Relaxed structures: InAs

Films of InAs with (10-10) faces were cut to different thicknesses. Each has the bulk's composition, and bare surfaces. The in-plane lattice was held at the bulk's, and all atoms relaxed.

The (10-10) surface of InAs (P63mc), 11.2 Å film, relaxed in PBEsol (Quantum ESPRESSO):
12
Lattice="4.2953 0 0 0 7.0582 0 0 0 21.6847" pbc="T T F"
As 2.148 4.314 6.19
In 2.148 6.7 7.099
In 0 3.701 7.614
As 0 0.991 7.766
As 0 4.489 10.158
In 0 0.087 10.285
In 2.148 3.616 11.399
As 2.148 0.96 11.527
As 2.148 4.52 13.919
In 2.148 0.172 14.071
In 0 3.171 14.586
As 0 0.785 15.495
